Relaxed structures: Ta5WC6

In Ta5WC6, one C atom in 18 (next to 4 Ta and 2 W) was replaced by N, Si or Ge. All runs used one cell of 36 atoms, in which the atoms and the lattice relaxed.

Ta5WC6 (C2/m), relaxed in r2SCAN:
{"group": "C2/m", "cell": {"a": 10.433, "b": 3.147, "c": 8.873, "beta": 115.19}, "sites": [["C", "4i", 0.001, 0.5, 0.251], ["C", "4i", 0.1661, 0, 0.5829], ["C", "4i", 0.168, 0, 0.0842], ["Ta", "2b", 0, 0.5, 0], ["Ta", "4i", 0.1645, 0, 0.3346], ["Ta", "4i", 0.1649, 0, 0.8299], ["W", "2d", 0, 0.5, 0.5]]}

Ta5WC6 (C2/m), relaxed in PBEsol:
{"group": "C2/m", "cell": {"a": 10.385, "b": 3.13, "c": 8.829, "beta": 115.23}, "sites": [["C", "4i", 0.0013, 0.5, 0.2515], ["C", "4i", 0.1652, 0, 0.5824], ["C", "4i", 0.1678, 0, 0.084], ["Ta", "2b", 0, 0.5, 0], ["Ta", "4i", 0.1652, 0, 0.8309], ["Ta", "4i", 0.1657, 0, 0.3343], ["W", "2d", 0, 0.5, 0.5]]}

N substituting for C (next to 4 Ta and 2 W) in Ta5WC6 (C2/m), 1 in 18, relaxed in r2SCAN:
36
Lattice="5.2229 4.723 0.011 -5.2229 4.723 -0.011 -3.7815 0 8.0201" pbc="T T T"
Ta 0.005 1.563 0.003
Ta -0.03 4.723 0.001
Ta 0.005 7.883 0.003
C 1.43 3.157 0.682
C -3.782 4.723 0.669
C 1.43 6.289 0.682
Ta 2.884 4.723 1.333
Ta -2.369 3.148 1.376
Ta -2.369 6.297 1.376
C -0.966 1.57 2.01
C -0.92 4.723 2.022
C -0.966 7.876 2.01
Ta 0.448 3.096 2.651
Ta -4.842 4.723 2.687
Ta 0.448 6.35 2.651
C -3.324 3.133 3.338
N 1.879 4.723 3.345
C -3.324 6.313 3.338
W -1.958 4.723 3.96
W -1.754 1.703 4.066
W -1.754 7.743 4.066
C -0.461 3.168 4.682
C -5.71 4.723 4.658
C -0.461 6.278 4.682
Ta -4.191 3.162 5.333
Ta 0.853 4.723 5.343
Ta -4.191 6.284 5.333
C -2.85 1.564 5.985
C -2.822 4.723 6.015
C -2.85 7.882 5.985
Ta -6.661 4.723 6.592
Ta -1.402 3.15 6.706
Ta -1.402 6.296 6.706
C -5.219 3.152 7.338
C -5.219 6.294 7.338
C 0.016 4.723 7.366

N substituting for C (next to 4 Ta and 2 W) in Ta5WC6 (C2/m), 1 in 18, relaxed in PBEsol:
36
Lattice="5.1899 4.6974 0.0057 -5.1899 4.6974 -0.0057 -3.7657 0 7.9862" pbc="T T T"
Ta -0.003 1.559 0.001
Ta -0.012 4.697 0.013
Ta -0.003 7.836 0.001
C 1.423 3.138 0.679
C -3.76 4.697 0.667
C 1.423 6.257 0.679
Ta 2.872 4.697 1.327
Ta -2.353 3.127 1.354
Ta -2.353 6.268 1.354
C -0.951 1.562 2.005
C -0.927 4.697 2.01
C -0.951 7.833 2.005
Ta 0.431 3.09 2.647
Ta 0.431 6.304 2.647
Ta -4.77 4.697 2.675
C -3.294 3.124 3.33
N 1.89 4.697 3.339
C -3.294 6.271 3.33
W -1.781 1.668 4.03
W -1.895 4.697 3.959
W -1.781 7.727 4.03
C -5.687 4.697 4.638
C -0.466 3.146 4.66
C -0.466 6.249 4.66
Ta -4.209 3.139 5.316
Ta 0.877 4.697 5.336
Ta -4.209 6.255 5.316
C -2.837 1.558 5.96
C -2.825 4.697 5.977
C -2.837 7.837 5.96
Ta -6.616 4.697 6.598
Ta -1.408 3.134 6.658
Ta -1.408 6.261 6.658
C -5.194 3.137 7.311
C 0.001 4.697 7.329
C -5.194 6.258 7.311

Si substituting for C (next to 4 Ta and 2 W) in Ta5WC6 (C2/m), 1 in 18, relaxed in r2SCAN:
36
Lattice="5.2671 4.7695 -0.0177 -5.2671 4.7695 0.0177 -3.8579 0 8.1377" pbc="T T T"
Ta -0.025 1.596 0.062
Ta -0.025 7.943 0.062
C 1.429 3.17 0.667
C -3.847 4.769 0.662
C 1.429 6.369 0.667
Ta 2.884 4.769 1.233
Ta -2.39 3.225 1.361
Ta -2.39 6.314 1.361
C -0.967 1.583 2.025
C -0.964 4.769 2.032
C -0.967 7.956 2.025
Ta 0.394 3.179 2.645
Ta 0.394 6.36 2.645
Ta -4.785 4.769 2.791
C -3.38 3.211 3.38
C -3.38 6.328 3.38
Si 2.09 4.769 3.564
W -1.812 1.915 3.962
W -1.812 7.624 3.962
W -1.992 4.769 4.196
C -5.813 4.769 4.715
C -0.44 3.236 4.783
C -0.44 6.303 4.783
Ta -4.269 3.166 5.443
Ta -4.269 6.373 5.443
Ta 0.785 4.769 5.609
C -2.9 1.602 6.087
C -2.902 4.769 6.113
C -2.9 7.937 6.087
Ta -6.733 4.769 6.676
Ta -1.482 3.157 6.776
Ta -1.482 6.382 6.776
C -5.319 3.186 7.44
C -5.319 6.353 7.44
C -0.05 4.769 7.512
Ta -3.865 4.769 8.046

Si substituting for C (next to 4 Ta and 2 W) in Ta5WC6 (C2/m), 1 in 18, relaxed in PBEsol:
36
Lattice="5.2322 4.7467 -0.0026 -5.2322 4.7467 0.0026 -3.8093 0 8.0684" pbc="T T T"
Ta -0.012 1.589 0.02
Ta -0.012 7.904 0.02
C 1.419 3.158 0.665
C -3.811 4.747 0.662
C 1.419 6.335 0.665
Ta 2.896 4.747 1.207
Ta -2.381 3.183 1.35
Ta -2.381 6.311 1.35
C -0.977 1.57 2.017
C -0.958 4.747 2.024
C -0.977 7.923 2.017
Ta 0.384 3.124 2.642
Ta 0.384 6.37 2.642
Ta -4.782 4.747 2.72
C -3.342 3.187 3.354
C -3.342 6.306 3.354
Si 2.059 4.747 3.473
W -1.799 1.857 4.037
W -1.799 7.637 4.037
W -1.906 4.747 4.058
C -0.412 3.226 4.739
C -5.781 4.747 4.67
C -0.412 6.267 4.739
Ta -4.252 3.168 5.383
Ta -4.252 6.325 5.383
Ta 0.836 4.747 5.545
C -2.854 1.597 6.034
C -2.862 4.747 6.04
C -2.854 7.896 6.034
Ta -1.439 3.157 6.713
Ta -6.665 4.747 6.67
Ta -1.439 6.336 6.713
C -5.257 3.167 7.38
C -0.016 4.747 7.424
C -5.257 6.326 7.38
Ta -3.83 4.747 8.036

Ge substituting for C (next to 4 Ta and 2 W) in Ta5WC6 (C2/m), 1 in 18, relaxed in r2SCAN:
36
Lattice="5.275 4.7679 -0.0096 -5.275 4.7679 0.0096 -3.8512 0 8.1507" pbc="T T T"
Ta -0.018 1.591 0.053
Ta -0.018 7.945 0.053
C 1.426 3.168 0.667
C -3.846 4.768 0.664
C 1.426 6.368 0.667
Ta 2.916 4.768 1.207
Ta -2.399 3.214 1.373
Ta -2.399 6.321 1.373
C -0.986 1.564 2.028
C -0.968 4.768 2.034
C -0.986 7.972 2.028
Ta 0.361 3.148 2.634
Ta 0.361 6.388 2.634
Ta -4.816 4.768 2.79
C -3.379 3.2 3.386
C -3.379 6.336 3.386
Ge 2.053 4.768 3.524
W -1.798 1.913 4.012
W -1.798 7.623 4.012
W -1.983 4.768 4.196
C -5.803 4.768 4.727
C -0.421 3.237 4.795
C -0.421 6.299 4.795
Ta -4.247 3.165 5.445
Ta -4.247 6.37 5.445
Ta 0.805 4.768 5.634
C -2.883 1.601 6.099
C -2.887 4.768 6.125
C -2.883 7.935 6.099
Ta -6.726 4.768 6.682
Ta -1.466 3.159 6.795
Ta -1.466 6.377 6.795
C -5.312 3.184 7.453
C -0.032 4.768 7.514
C -5.312 6.352 7.453
Ta -3.861 4.768 8.059

Ge substituting for C (next to 4 Ta and 2 W) in Ta5WC6 (C2/m), 1 in 18, relaxed in PBEsol:
36
Lattice="5.2419 4.7449 0.0001 -5.2419 4.7449 -0.0001 -3.8121 0 8.0853" pbc="T T T"
Ta -0.008 1.586 0.011
Ta -0.008 7.903 0.011
C 1.419 3.156 0.665
C -3.814 4.745 0.667
C 1.419 6.334 0.665
Ta 2.92 4.745 1.186
Ta -2.388 3.176 1.36
Ta -2.388 6.314 1.36
C -0.995 1.554 2.018
C -0.96 4.745 2.028
C -0.995 7.936 2.018
Ta 0.358 3.092 2.633
Ta 0.358 6.398 2.633
Ta -4.808 4.745 2.721
C -3.34 3.175 3.365
Ge 2.024 4.745 3.448
C -3.34 6.315 3.365
W -1.777 1.841 4.081
W -1.906 4.745 4.058
W -1.777 7.649 4.081
C -0.406 3.228 4.748
C -5.772 4.745 4.688
C -0.406 6.261 4.748
Ta -4.246 3.169 5.391
Ta -4.246 6.32 5.391
Ta 0.837 4.745 5.567
C -2.85 1.595 6.05
C -2.858 4.745 6.054
C -2.85 7.895 6.05
Ta -1.435 3.157 6.731
Ta -6.67 4.745 6.687
Ta -1.435 6.333 6.731
C -5.26 3.165 7.397
C -0.009 4.745 7.432
C -5.26 6.325 7.397
Ta -3.837 4.745 8.058
